Trigonal Ta3Nb5P8 from first principles

This crystal was modelled from Ta3Nb5N8 (P3m1; itself made from NbN by substitution) by replacing N by P.

r2SCAN: meta-GGA DFT (VASP), gave the structure
PBEsol: plane-wave DFT (VASP), relaxed for itself
PET-OMat-S: machine-learned potential, relaxed for itself
PBE: plane-wave DFT (Quantum ESPRESSO), at the r2SCAN geometry

Computing times, on virtual CPUs of a shared server
Method | k-points | One run
r2SCAN (VASP) | 10×10×1 | not given
r2SCAN (GPAW) | 10×10×1 | 8.4 min on 8 CPUs
PBEsol (VASP) | 10×10×1 | not given
PBE (Quantum ESPRESSO) | 10×10×1 | not given
LAK (VASP) | 10×10×1 | not given
PET-OMat-S | n/a | under 1 s on 1 CPU
One run is the wall time to compute the 16-atom cell from scratch, at fixed geometry with those k-points, plus any analysis of its bands, orbitals and charges, which differs between methods.

The density of states is a broadened average over interpolated bands, and can be 20% or more from the value at the Fermi level itself. The formation energy's elemental references include orthorhombic P.

The crystal is trigonal (P3m1). Its primitive cell in POSCAR format:
Ta3Nb5P8
1.0
1.6647 2.8833 0
-3.3294 0 0
0 0 26.538
P Nb Ta
8 5 3
Direct
0.6667 0.3333 0.9999
0.6667 0.3333 0.1246
0.6667 0.3333 0.2498
0.6667 0.3333 0.375
0.6667 0.3333 0.5002
0.6667 0.3333 0.6253
0.6667 0.3333 0.7501
0.6667 0.3333 0.8752
0 0 0.1871
0 0 0.3123
0 0 0.4376
0 0 0.5628
0 0 0.8127
0 0 0.0622
0 0 0.6877
0 0 0.9376

At 0 K, PET-OMat-S finds no imaginary vibration in a supercell of 64 atoms.

Formation energy (eV/atom): r2SCAN gives −1.061, PBEsol gives −1.062, PET-OMat-S gives −0.965
Volume per atom (Å³): r2SCAN gives 15.92, PBEsol gives 15.55, PET-OMat-S gives 16.11
Bulk modulus (GPa): PET-OMat-S gives 190
Density of states within 0.4 eV of E_F (states/eV per atom): r2SCAN gives 0.23, PBEsol gives 0.26, PBE gives 0.28

It has no band gap in r2SCAN, and the states at the Fermi level are mainly Nb d and Ta d.